Relaxed structures: K3Pb2Cl8

In K3Pb2Cl8, a fraction x of the K atoms was replaced by Na. Every composition used one cell of 13 atoms with 3 of these sites, and the atoms and the lattice relaxed.

K3Pb2Cl8 (P-1), relaxed in r2SCAN (VASP):
{"group": "P-1", "cell": {"a": 8.569, "b": 8.851, "c": 8.892, "alpha": 92.22, "beta": 117.85, "gamma": 118.53}, "sites": [["Cl", "2i", 0.0016, 0.7897, 0.7123], ["Cl", "2i", 0.0307, 0.7958, 0.2912], ["Cl", "2i", 0.4437, 0.2125, 0.7114], ["Cl", "2i", 0.4806, 0.2106, 0.2684], ["K", "1a", 0, 0, 0], ["K", "1d", 0.5, 0, 0], ["K", "1h", 0.5, 0.5, 0.5], ["Pb", "1b", 0, 0, 0.5], ["Pb", "1f", 0.5, 0, 0.5]]}

K3Pb2Cl8 (P-1), relaxed in PBEsol (VASP):
{"group": "P-1", "cell": {"a": 8.491, "b": 8.828, "c": 8.833, "alpha": 92.37, "beta": 118.15, "gamma": 117.77}, "sites": [["Cl", "2i", 0.0021, 0.7125, 0.7908], ["Cl", "2i", 0.034, 0.2921, 0.7977], ["Cl", "2i", 0.4426, 0.7102, 0.2107], ["Cl", "2i", 0.4788, 0.2684, 0.2089], ["K", "1a", 0, 0, 0], ["K", "1d", 0.5, 0, 0], ["K", "1h", 0.5, 0.5, 0.5], ["Pb", "1c", 0, 0.5, 0], ["Pb", "1e", 0.5, 0.5, 0]]}

K2NaPb2Cl8 (P-1), relaxed in PBEsol (VASP) (doubtful: it relaxed to a cell whose proportions differ from the given one's by over 8%):
{"group": "P-1", "cell": {"a": 8.446, "b": 8.455, "c": 8.784, "alpha": 117.2, "beta": 91.2, "gamma": 118.7}, "sites": [["Cl", "2i", 0.2017, 0.9287, 0.1991], ["Cl", "2i", 0.2276, 0.4781, 0.2015], ["Cl", "2i", 0.2355, 0.5056, 0.787], ["Cl", "2i", 0.2492, 0.0529, 0.8038], ["K", "1b", 0, 0, 0.5], ["K", "1d", 0.5, 0, 0], ["Na", "1a", 0, 0, 0], ["Pb", "1c", 0, 0.5, 0], ["Pb", "1e", 0.5, 0.5, 0]]}

Na3Pb2Cl8 (P-1), relaxed in PBEsol (VASP):
{"group": "P-1", "cell": {"a": 7.745, "b": 8.031, "c": 8.092, "alpha": 61.2, "beta": 61.57, "gamma": 63.38}, "sites": [["Cl", "2i", 0.2478, 0.7518, 0.2279], ["Cl", "2i", 0.2495, 0.7649, 0.7464], ["Cl", "2i", 0.2514, 0.2294, 0.2683], ["Cl", "2i", 0.2729, 0.2283, 0.7319], ["Na", "1a", 0, 0, 0], ["Na", "1d", 0.5, 0, 0], ["Na", "1g", 0, 0.5, 0.5], ["Pb", "1e", 0.5, 0.5, 0], ["Pb", "1f", 0.5, 0, 0.5]]}
